Relaxed structures: Fe5Co3

Biaxial strain was applied to Fe5Co3 in the (001) plane. Positive strain is tensile. Indices refer to the conventional cell of the ordered crystal (C2/m). On the cubic axes of the simpler crystal in which Fe and Co aren't told apart, (001) is of the type {211}. The atoms and the rest of the lattice relaxed, so that the only stress is the imposed one.

Fe5Co3 (C2/m), spin-polarized, relaxed in PBEsol (VASP):
{"group": "C2/m", "cell": {"a": 4.856, "b": 7.91, "c": 4.63, "beta": 99.8}, "sites": [["Co", "2d", 0, 0.5, 0.5], ["Co", "4i", 0.2488, 0.5, 0.0021], ["Fe", "2c", 0, 0, 0.5], ["Fe", "8j", 0.125, 0.2501, 0.2498]]}

Fe5Co3 (C2/m), -2.4% biaxial strain in the (001) plane, spin-polarized, relaxed in PBEsol (VASP):
{"group": "C2/m", "cell": {"a": 4.74, "b": 7.72, "c": 4.731, "beta": 100.4}, "sites": [["Co", "2d", 0, 0.5, 0.5], ["Co", "4i", 0.2492, 0.5, 0.0023], ["Fe", "2c", 0, 0, 0.5], ["Fe", "8j", 0.1249, 0.2498, 0.2497]]}

Fe5Co3 (C2/m), -1.2% biaxial strain in the (001) plane, spin-polarized, relaxed in PBEsol (VASP):
{"group": "C2/m", "cell": {"a": 4.798, "b": 7.815, "c": 4.679, "beta": 100.09}, "sites": [["Co", "2d", 0, 0.5, 0.5], ["Co", "4i", 0.249, 0.5, 0.0023], ["Fe", "2c", 0, 0, 0.5], ["Fe", "8j", 0.125, 0.25, 0.2498]]}

Fe5Co3 (C2/m), +1.2% biaxial strain in the (001) plane, spin-polarized, relaxed in PBEsol (VASP):
{"group": "C2/m", "cell": {"a": 4.914, "b": 8.005, "c": 4.585, "beta": 99.55}, "sites": [["Co", "2d", 0, 0.5, 0.5], ["Co", "4i", 0.2486, 0.5, 0.0019], ["Fe", "2c", 0, 0, 0.5], ["Fe", "8j", 0.1251, 0.2503, 0.2499]]}

Fe5Co3 (C2/m), +2.4% biaxial strain in the (001) plane, spin-polarized, relaxed in PBEsol (VASP):
{"group": "C2/m", "cell": {"a": 4.973, "b": 8.1, "c": 4.541, "beta": 99.28}, "sites": [["Co", "2d", 0, 0.5, 0.5], ["Co", "4i", 0.2484, 0.5, 0.0016], ["Fe", "2c", 0, 0, 0.5], ["Fe", "8j", 0.1251, 0.2504, 0.2499]]}

Fe5Co3 (C2/m), +2.4% biaxial strain in the (001) plane, other dimensions held, spin-polarized, relaxed in PBEsol (VASP):
{"group": "C2/m", "cell": {"a": 4.973, "b": 8.1, "c": 4.633, "beta": 100.03}, "sites": [["Co", "2d", 0, 0.5, 0.5], ["Co", "4i", 0.2487, 0.5, 0.0019], ["Fe", "2c", 0, 0, 0.5], ["Fe", "8j", 0.1252, 0.2505, 0.2499]]}
